CuBSeS (P-4)

CuBSeS was built from CuBSe2 (I-42d) by making a 2 + 2 superlattice of Se and S (001) planes.

Structure relaxed by HSE06 in the program VASP. Also run on that structure: G0W0@r2SCAN (VASP). Relaxed separately: r2SCAN (VASP).

Computing times, on virtual CPUs of a shared Intel Xeon server
Method | k-points | One run
HSE06 (VASP) | 3×3×2 | not given
r2SCAN (VASP) | 5×5×3 | not given
rSCAN (GPAW) | 5×5×3 | 2.1 min on 8 CPUs
B3LYP (VASP) | 3×3×2 | not given
G0W0@r2SCAN (VASP) | 3×3×2 | not given
evGW0@PBEsol (VASP) | 2×2×1 | not given
One run is the wall time to compute the 16-atom cell from scratch, at fixed geometry with those k-points, plus any analysis of its bands, orbitals and charges, which differs between methods. Semilocal runs correct the energies, forces and stresses of HSE06 (VASP) for a coarse k-mesh, and a single run's time leaves them out.

The G0W0@r2SCAN gap is rough, as its basis and k-mesh aren't fully converged. The formation energy's elemental references include the S8 molecule. Optical values are for the mean permittivity over polarisations, from direct transitions, broadened by 0.1 eV or more, and lack excitons, local fields and phonons. They have a k-mesh of their own (10×10×6), which can leave them a few per cent off. For G0W0@r2SCAN they come from the transitions of r2SCAN, all moved by the difference between the direct gaps, which can jump by a few tenths of an eV where that gap changes its k-point or its bands. For HSE06 they come from its own bands, often on a coarser mesh. The onset of absorption is not the band gap. In tests on known crystals, it was typically 23% too low in PBEsol and 8% too low in r2SCAN, but 9% too high with the hybrid HSE06. The HSE06 k-mesh is coarse, which can put its gap about 0.05 eV off.

The crystal is tetragonal (P-4). Its primitive cell in fractional coordinates:
a, b, c = 5.18, 5.18, 9.245 Å; α, β, γ = 90°, 90°, 90°
B 0 0.5 0.7337
B 0.5 0 0.2663
B 0.5 0.5 0
B 0 0 0.5
Cu 0.5 0 0.7297
Cu 0 0.5 0.2703
Cu 0 0 0
Cu 0.5 0.5 0.5
S 0.187 0.2511 0.6171
S 0.7489 0.187 0.3829
S 0.813 0.7489 0.6171
S 0.2511 0.813 0.3829
Se 0.7019 0.7489 0.1329
Se 0.2511 0.7019 0.8671
Se 0.2981 0.2511 0.1329
Se 0.7489 0.2981 0.8671

Method | Band gap (eV) | Formation energy (eV/atom) | Volume per atom (Å³) | Onset of strong absorption (10 per μm), in eV
HSE06 | 2.59 | −0.339 | 15.51 | 3.92
G0W0@r2SCAN | 2.23 | n/a | n/a | 3.32
r2SCAN | 1.84 | −0.312 | 15.44 | 2.96

In HSE06 the gap is direct in this ordered cell; the valence edge is mainly Cu d, Se p and S p. The self-consistent evGW0@PBEsol in the program VASP gives a band gap of 2.22 eV.

At 0 K, PBEsol in the program VASP finds no imaginary vibration at the zone centre.